Relaxed structures: HfS2

Sheets with different numbers of (0001) layers were taken from layered HfS2, stacked as in the bulk. Each sheet stands free in vacuum, and its atoms and in-plane lattice relaxed.

A sheet of HfS2 (P-3m1), 1 layer, relaxed in r2SCAN+D3(BJ) (VASP):
3
Lattice="3.6268 0 0 -1.8134 3.1409 0 0 0 15.9159" pbc="T T F"
S 0 2.094 6.525
Hf 0 0 7.958
S 1.813 1.047 9.391

A sheet of HfS2 (P-3m1), 2 layers, relaxed in r2SCAN+D3(BJ) (VASP):
6
Lattice="3.6233 0 0 -1.8117 3.1379 0 0 0 21.6795" pbc="T T F"
S 0 2.092 6.458
Hf 0 0 7.892
S 1.812 1.046 9.325
S 0 2.092 12.354
Hf 0 0 13.787
S 1.812 1.046 15.222

A sheet of HfS2 (P-3m1), 3 layers, relaxed in r2SCAN+D3(BJ) (VASP):
9
Lattice="3.6222 0 0 -1.8111 3.1369 0 0 0 27.443" pbc="T T F"
S 0 2.091 6.4
Hf 0 0 7.834
S 1.811 1.046 9.268
S 0 2.091 12.289
Hf 0 0 13.722
S 1.811 1.046 15.154
S 0 2.091 18.175
Hf 0 0 19.609
S 1.811 1.046 21.043
